Monoclinic Mg5ZnS2Te4 from first principles

This crystal was built from Cd5ZnS2Te4 (Cm; itself made from CdTe by substitution) by replacing Cd by Mg.

How was it computed?
r2SCAN: meta-GGA DFT (VASP), gave the structure
HSE06: hybrid DFT (VASP), at the r2SCAN geometry
PBEsol: plane-wave DFT (VASP), relaxed for itself

Computing times, on virtual CPUs of a shared AMD EPYC server
Method | k-points | One run
r2SCAN (VASP) | 6×4×6 | 6.7 min on 8 CPUs
PBEsol (VASP) | 6×4×6 | 4 min on 2 CPUs
HSE06 (VASP) | 3×2×3 | 4.7 min on 6 CPUs
One run is the wall time to compute the 12-atom cell from scratch, at fixed geometry with those k-points, plus any analysis of its bands, orbitals and charges, which differs between methods.

Spin-orbit coupling is left out of the properties listed below, though the crystal holds Te. The formation energy's elemental references include the S8 molecule.

Where are the atoms?
data_Mg5ZnS2Te4
_symmetry_space_group_name_H-M 'Cm'
_symmetry_Int_Tables_number 8
_cell_length_a 22.367
_cell_length_b 4.338
_cell_length_c 7.559
_cell_angle_alpha 90
_cell_angle_beta 109.55
_cell_angle_gamma 90
loop_
_atom_site_label
_atom_site_fract_x
_atom_site_fract_y
_atom_site_fract_z
S1 0.8768 0 0.8827
S2 0.0423 0 0.3739
Zn1 0.1547 0 0.4832
Mg1 0.9943 0 0.0239
Mg2 0.5096 0 0.4859
Mg3 0.3387 0 0.9755
Mg4 0.8398 0 0.535
Mg5 0.6671 0 0.0045
Te1 0.3775 0 0.3679
Te2 0.7054 0 0.3889
Te3 0.2073 0 0.854
Te4 0.5367 0 0.8745

What is known of its stability?
At 0 K, the machine-learned potential PET-OMat-S finds no imaginary vibration in a supercell of 24 atoms.

What does the calculation predict?
Property | Method and value
Band gap (eV) | r2SCAN gives 2.33, HSE06 gives 2.62, PBEsol gives 1.69
Formation energy (eV/atom) | r2SCAN gives −1.125, PBEsol gives −0.905
Volume per atom (Å³) | r2SCAN gives 28.80, PBEsol gives 28.50
Harmonic-mean electron mass (m_e) | r2SCAN gives 0.240, PBEsol gives 0.194

In r2SCAN the gap is direct; the valence edge is mainly Te p; the conduction edge is mainly Te s, Mg s and S s.